Relaxed structures: SrFeO3

A uniaxial stress strained SrFeO3 along [001]. Positive strain is tensile. The atoms and the rest of the lattice relaxed, so that the only stress is the imposed one.

SrFeO3 (Pm-3m), spin-polarized, relaxed in LDA+U (VASP):
{"group": "Pm-3m", "cell": {"a": 3.791}, "sites": [["Fe", "1b", 0.5, 0.5, 0.5], ["O", "3c", 0, 0.5, 0.5], ["Sr", "1a", 0, 0, 0]]}

SrFeO3 (Pm-3m), spin-polarized, relaxed in TM (VASP):
{"group": "Pm-3m", "cell": {"a": 3.821}, "sites": [["Fe", "1b", 0.5, 0.5, 0.5], ["O", "3c", 0, 0.5, 0.5], ["Sr", "1a", 0, 0, 0]]}

SrFeO3 (Pm-3m), spin-polarized, relaxed in r2SCAN+rVV10 (VASP):
{"group": "Pm-3m", "cell": {"a": 3.822}, "sites": [["Fe", "1b", 0.5, 0.5, 0.5], ["O", "3c", 0, 0.5, 0.5], ["Sr", "1a", 0, 0, 0]]}

SrFeO3 (Pm-3m), spin-polarized, relaxed in vdW-DF (SIESTA):
{"group": "Pm-3m", "cell": {"a": 3.895}, "sites": [["Fe", "1b", 0.5, 0.5, 0.5], ["O", "3c", 0, 0.5, 0.5], ["Sr", "1a", 0, 0, 0]]}

SrFeO3 (Pm-3m), +1.5% uniaxial strain along [001], spin-polarized, relaxed in r2SCAN (our DFT code):
{"group": "P4/mmm", "cell": {"a": 3.812, "c": 3.885}, "sites": [["Fe", "1d", 0.5, 0.5, 0.5], ["O", "1c", 0.5, 0.5, 0], ["O", "2e", 0, 0.5, 0.5], ["Sr", "1a", 0, 0, 0]]}

SrFeO3 (Pm-3m), +1.5% uniaxial strain along [001], spin-polarized, relaxed in PBEsol (our DFT code):
{"group": "P4/mmm", "cell": {"a": 3.772, "c": 3.843}, "sites": [["Fe", "1d", 0.5, 0.5, 0.5], ["O", "1c", 0.5, 0.5, 0], ["O", "2e", 0, 0.5, 0.5], ["Sr", "1a", 0, 0, 0]]}

SrFeO3 (Pm-3m), +1.5% uniaxial strain along [001], spin-polarized, relaxed in LDA+U (VASP):
{"group": "P4/mmm", "cell": {"a": 3.777, "c": 3.848}, "sites": [["Fe", "1d", 0.5, 0.5, 0.5], ["O", "1c", 0.5, 0.5, 0], ["O", "2e", 0, 0.5, 0.5], ["Sr", "1a", 0, 0, 0]]}

SrFeO3 (Pm-3m), +1.5% uniaxial strain along [001], spin-polarized, relaxed in TM (VASP):
{"group": "P4/mmm", "cell": {"a": 3.806, "c": 3.878}, "sites": [["Fe", "1d", 0.5, 0.5, 0.5], ["O", "1c", 0.5, 0.5, 0], ["O", "2e", 0, 0.5, 0.5], ["Sr", "1a", 0, 0, 0]]}

SrFeO3 (Pm-3m), +1.5% uniaxial strain along [001], spin-polarized, relaxed in r2SCAN+rVV10 (VASP):
{"group": "P4/mmm", "cell": {"a": 3.807, "c": 3.879}, "sites": [["Fe", "1d", 0.5, 0.5, 0.5], ["O", "1c", 0.5, 0.5, 0], ["O", "2e", 0, 0.5, 0.5], ["Sr", "1a", 0, 0, 0]]}

SrFeO3 (Pm-3m), +1.5% uniaxial strain along [001], spin-polarized, relaxed in HSE06 (our DFT code):
{"group": "P4/mmm", "cell": {"a": 3.819, "c": 3.893}, "sites": [["Fe", "1d", 0.5, 0.5, 0.5], ["O", "1c", 0.5, 0.5, 0], ["O", "2e", 0, 0.5, 0.5], ["Sr", "1a", 0, 0, 0]]}

SrFeO3 (Pm-3m), +1.5% uniaxial strain along [001], spin-polarized, relaxed in HISS (our DFT code):
{"group": "P4/mmm", "cell": {"a": 3.807, "c": 3.88}, "sites": [["Fe", "1d", 0.5, 0.5, 0.5], ["O", "1c", 0.5, 0.5, 0], ["O", "2e", 0, 0.5, 0.5], ["Sr", "1a", 0, 0, 0]]}

SrFeO3 (Pm-3m), +3% uniaxial strain along [001], spin-polarized, relaxed in r2SCAN (our DFT code):
{"group": "P4/mmm", "cell": {"a": 3.797, "c": 3.942}, "sites": [["Fe", "1d", 0.5, 0.5, 0.5], ["O", "1c", 0.5, 0.5, 0], ["O", "2e", 0, 0.5, 0.5], ["Sr", "1a", 0, 0, 0]]}

SrFeO3 (Pm-3m), +3% uniaxial strain along [001], spin-polarized, relaxed in PBEsol (our DFT code):
{"group": "P4/mmm", "cell": {"a": 3.757, "c": 3.9}, "sites": [["Fe", "1d", 0.5, 0.5, 0.5], ["O", "1c", 0.5, 0.5, 0], ["O", "2e", 0, 0.5, 0.5], ["Sr", "1a", 0, 0, 0]]}

SrFeO3 (Pm-3m), +3% uniaxial strain along [001], spin-polarized, relaxed in LDA+U (VASP):
{"group": "P4/mmm", "cell": {"a": 3.764, "c": 3.905}, "sites": [["Fe", "1d", 0.5, 0.5, 0.5], ["O", "1c", 0.5, 0.5, 0], ["O", "2e", 0, 0.5, 0.5], ["Sr", "1a", 0, 0, 0]]}

SrFeO3 (Pm-3m), +3% uniaxial strain along [001], spin-polarized, relaxed in TM (VASP):
{"group": "P4/mmm", "cell": {"a": 3.792, "c": 3.935}, "sites": [["Fe", "1d", 0.5, 0.5, 0.5], ["O", "1c", 0.5, 0.5, 0], ["O", "2e", 0, 0.5, 0.5], ["Sr", "1a", 0, 0, 0]]}

SrFeO3 (Pm-3m), +3% uniaxial strain along [001], spin-polarized, relaxed in r2SCAN+rVV10 (VASP):
{"group": "P4/mmm", "cell": {"a": 3.792, "c": 3.937}, "sites": [["Fe", "1d", 0.5, 0.5, 0.5], ["O", "1c", 0.5, 0.5, 0], ["O", "2e", 0, 0.5, 0.5], ["Sr", "1a", 0, 0, 0]]}

SrFeO3 (Pm-3m), +3% uniaxial strain along [001], spin-polarized, relaxed in HSE06 (our DFT code):
{"group": "P4/mmm", "cell": {"a": 3.804, "c": 3.95}, "sites": [["Fe", "1d", 0.5, 0.5, 0.5], ["O", "1c", 0.5, 0.5, 0], ["O", "2e", 0, 0.5, 0.5], ["Sr", "1a", 0, 0, 0]]}

SrFeO3 (Pm-3m), +3% uniaxial strain along [001], spin-polarized, relaxed in HISS (our DFT code):
{"group": "P4/mmm", "cell": {"a": 3.792, "c": 3.937}, "sites": [["Fe", "1d", 0.5, 0.5, 0.5], ["O", "1c", 0.5, 0.5, 0], ["O", "2e", 0, 0.5, 0.5], ["Sr", "1a", 0, 0, 0]]}

SrFeO3 (Pm-3m), +4.5% uniaxial strain along [001], spin-polarized, relaxed in r2SCAN (our DFT code):
{"group": "P4/mmm", "cell": {"a": 3.783, "c": 4.0}, "sites": [["Fe", "1d", 0.5, 0.5, 0.5], ["O", "1c", 0.5, 0.5, 0], ["O", "2e", 0, 0.5, 0.5], ["Sr", "1a", 0, 0, 0]]}

SrFeO3 (Pm-3m), +4.5% uniaxial strain along [001], spin-polarized, relaxed in PBEsol (our DFT code):
{"group": "P4/mmm", "cell": {"a": 3.744, "c": 3.957}, "sites": [["Fe", "1d", 0.5, 0.5, 0.5], ["O", "1c", 0.5, 0.5, 0], ["O", "2e", 0, 0.5, 0.5], ["Sr", "1a", 0, 0, 0]]}

SrFeO3 (Pm-3m), +4.5% uniaxial strain along [001], spin-polarized, relaxed in LDA+U (VASP):
{"group": "P4/mmm", "cell": {"a": 3.751, "c": 3.962}, "sites": [["Fe", "1d", 0.5, 0.5, 0.5], ["O", "1c", 0.5, 0.5, 0], ["O", "2e", 0, 0.5, 0.5], ["Sr", "1a", 0, 0, 0]]}

SrFeO3 (Pm-3m), +4.5% uniaxial strain along [001], spin-polarized, relaxed in TM (VASP):
{"group": "P4/mmm", "cell": {"a": 3.78, "c": 3.993}, "sites": [["Fe", "1d", 0.5, 0.5, 0.5], ["O", "1c", 0.5, 0.5, 0], ["O", "2e", 0, 0.5, 0.5], ["Sr", "1a", 0, 0, 0]]}

SrFeO3 (Pm-3m), +4.5% uniaxial strain along [001], spin-polarized, relaxed in r2SCAN+rVV10 (VASP):
{"group": "P4/mmm", "cell": {"a": 3.779, "c": 3.994}, "sites": [["Fe", "1d", 0.5, 0.5, 0.5], ["O", "1c", 0.5, 0.5, 0], ["O", "2e", 0, 0.5, 0.5], ["Sr", "1a", 0, 0, 0]]}

SrFeO3 (Pm-3m), +4.5% uniaxial strain along [001], spin-polarized, relaxed in HSE06 (our DFT code):
{"group": "P4/mmm", "cell": {"a": 3.79, "c": 4.008}, "sites": [["Fe", "1d", 0.5, 0.5, 0.5], ["O", "1c", 0.5, 0.5, 0], ["O", "2e", 0, 0.5, 0.5], ["Sr", "1a", 0, 0, 0]]}

SrFeO3 (Pm-3m), +4.5% uniaxial strain along [001], spin-polarized, relaxed in HISS (our DFT code):
{"group": "P4/mmm", "cell": {"a": 3.778, "c": 3.994}, "sites": [["Fe", "1d", 0.5, 0.5, 0.5], ["O", "1c", 0.5, 0.5, 0], ["O", "2e", 0, 0.5, 0.5], ["Sr", "1a", 0, 0, 0]]}

SrFeO3 (Pm-3m), +4.5% uniaxial strain along [001], spin-polarized, relaxed in vdW-DF (SIESTA):
{"group": "P4/mmm", "cell": {"a": 3.855, "c": 4.07}, "sites": [["Fe", "1d", 0.5, 0.5, 0.5], ["O", "1c", 0.5, 0.5, 0], ["O", "2e", 0, 0.5, 0.5], ["Sr", "1a", 0, 0, 0]]}

SrFeO3 (Pm-3m), +4.5% uniaxial strain along [001], other dimensions held, spin-polarized, relaxed in r2SCAN (our DFT code):
{"group": "P4/mmm", "cell": {"a": 3.828, "c": 4.0}, "sites": [["Fe", "1d", 0.5, 0.5, 0.5], ["O", "1c", 0.5, 0.5, 0], ["O", "2e", 0, 0.5, 0.5], ["Sr", "1a", 0, 0, 0]]}

SrFeO3 (Pm-3m), +4.5% uniaxial strain along [001], other dimensions held, spin-polarized, relaxed in PBEsol (our DFT code):
{"group": "P4/mmm", "cell": {"a": 3.787, "c": 3.957}, "sites": [["Fe", "1d", 0.5, 0.5, 0.5], ["O", "1c", 0.5, 0.5, 0], ["O", "2e", 0, 0.5, 0.5], ["Sr", "1a", 0, 0, 0]]}

SrFeO3 (Pm-3m), +4.5% uniaxial strain along [001], other dimensions held, spin-polarized, relaxed in LDA+U (VASP):
{"group": "P4/mmm", "cell": {"a": 3.791, "c": 3.962}, "sites": [["Fe", "1d", 0.5, 0.5, 0.5], ["O", "1c", 0.5, 0.5, 0], ["O", "2e", 0, 0.5, 0.5], ["Sr", "1a", 0, 0, 0]]}

SrFeO3 (Pm-3m), +4.5% uniaxial strain along [001], other dimensions held, spin-polarized, relaxed in TM (VASP):
{"group": "P4/mmm", "cell": {"a": 3.821, "c": 3.993}, "sites": [["Fe", "1d", 0.5, 0.5, 0.5], ["O", "1c", 0.5, 0.5, 0], ["O", "2e", 0, 0.5, 0.5], ["Sr", "1a", 0, 0, 0]]}

SrFeO3 (Pm-3m), +4.5% uniaxial strain along [001], other dimensions held, spin-polarized, relaxed in r2SCAN+rVV10 (VASP):
{"group": "P4/mmm", "cell": {"a": 3.822, "c": 3.994}, "sites": [["Fe", "1d", 0.5, 0.5, 0.5], ["O", "1c", 0.5, 0.5, 0], ["O", "2e", 0, 0.5, 0.5], ["Sr", "1a", 0, 0, 0]]}

SrFeO3 (Pm-3m), +4.5% uniaxial strain along [001], other dimensions held, spin-polarized, relaxed in HSE06 (our DFT code):
{"group": "P4/mmm", "cell": {"a": 3.835, "c": 4.008}, "sites": [["Fe", "1d", 0.5, 0.5, 0.5], ["O", "1c", 0.5, 0.5, 0], ["O", "2e", 0, 0.5, 0.5], ["Sr", "1a", 0, 0, 0]]}

SrFeO3 (Pm-3m), +4.5% uniaxial strain along [001], other dimensions held, spin-polarized, relaxed in HISS (our DFT code):
{"group": "P4/mmm", "cell": {"a": 3.822, "c": 3.994}, "sites": [["Fe", "1d", 0.5, 0.5, 0.5], ["O", "1c", 0.5, 0.5, 0], ["O", "2e", 0, 0.5, 0.5], ["Sr", "1a", 0, 0, 0]]}
